Relaxed structures: NaLiTaNbO6

In NaLiTaNbO6, one Na atom in 4 was replaced by K, Ca or Pb. All runs used one cell of 40 atoms, in which the atoms and the lattice relaxed.

K substituting for Na in NaLiTaNbO6 (R3), 1 in 4, relaxed in PBE (VASP):
{"group": "R3", "cell": {"a": 10.894, "c": 13.966}, "sites": [["K", "3a", 0, 0, 0.2461], ["Li", "3a", 0, 0, 0.7866], ["Li", "9b", 0.1632, 0.8266, 0.1215], ["Na", "9b", 0.0012, 0.4993, 0.2603], ["Nb", "3a", 0, 0, 0.4962], ["Nb", "9b", 0.0041, 0.5002, 0.4973], ["O", "9b", 0.0019, 0.2951, 0.7338], ["O", "9b", 0.0025, 0.8021, 0.7347], ["O", "9b", 0.0027, 0.718, 0.2323], ["O", "9b", 0.0055, 0.2313, 0.2314], ["O", "9b", 0.0373, 0.8682, 0.4026], ["O", "9b", 0.045, 0.16, 0.8995], ["O", "9b", 0.1681, 0.1304, 0.0696], ["O", "9b", 0.1695, 0.0527, 0.5651], ["Ta", "3a", 0, 0, 0.0013], ["Ta", "9b", 0.1674, 0.8312, 0.3335]]}

Ca substituting for Na in NaLiTaNbO6 (R3), 1 in 4, spin-polarized, relaxed in PBE (VASP):
{"group": "R3", "cell": {"a": 10.847, "c": 13.861}, "sites": [["Ca", "3a", 0, 0, 0.2541], ["Li", "3a", 0, 0, 0.7856], ["Li", "9b", 0.0042, 0.4968, 0.7811], ["Na", "9b", 0, 0.4999, 0.2568], ["Nb", "3a", 0, 0, 0.4923], ["Nb", "9b", 0.0045, 0.5046, 0.4935], ["O", "9b", 0.0028, 0.2993, 0.7367], ["O", "9b", 0.0028, 0.714, 0.236], ["O", "9b", 0.0043, 0.2141, 0.234], ["O", "9b", 0.0361, 0.8729, 0.3989], ["O", "9b", 0.0438, 0.1626, 0.9032], ["O", "9b", 0.1334, 0.6671, 0.4049], ["O", "9b", 0.1646, 0.1327, 0.075], ["O", "9b", 0.1708, 0.0486, 0.5661], ["Ta", "3a", 0, 0, 0.9983], ["Ta", "9b", 0.1663, 0.3363, 0.3286]]}

Pb substituting for Na in NaLiTaNbO6 (R3), 1 in 4, relaxed in PBE (VASP):
{"group": "R3", "cell": {"a": 10.937, "c": 13.906}, "sites": [["Li", "3a", 0, 0, 0.7862], ["Li", "9b", 0.001, 0.4954, 0.7845], ["Na", "9b", 0.1649, 0.3345, 0.5888], ["Nb", "3a", 0, 0, 0.4942], ["Nb", "9b", 0.0058, 0.5056, 0.4925], ["O", "9b", 0.0008, 0.292, 0.7376], ["O", "9b", 0.001, 0.8002, 0.7372], ["O", "9b", 0.0031, 0.7157, 0.2351], ["O", "9b", 0.005, 0.2274, 0.234], ["O", "9b", 0.0397, 0.8729, 0.4011], ["O", "9b", 0.0473, 0.1617, 0.9034], ["O", "9b", 0.1671, 0.1277, 0.074], ["O", "9b", 0.1692, 0.0507, 0.566], ["Pb", "3a", 0, 0, 0.2465], ["Ta", "3a", 0, 0, 0.9964], ["Ta", "9b", 0.1679, 0.3372, 0.3295]]}
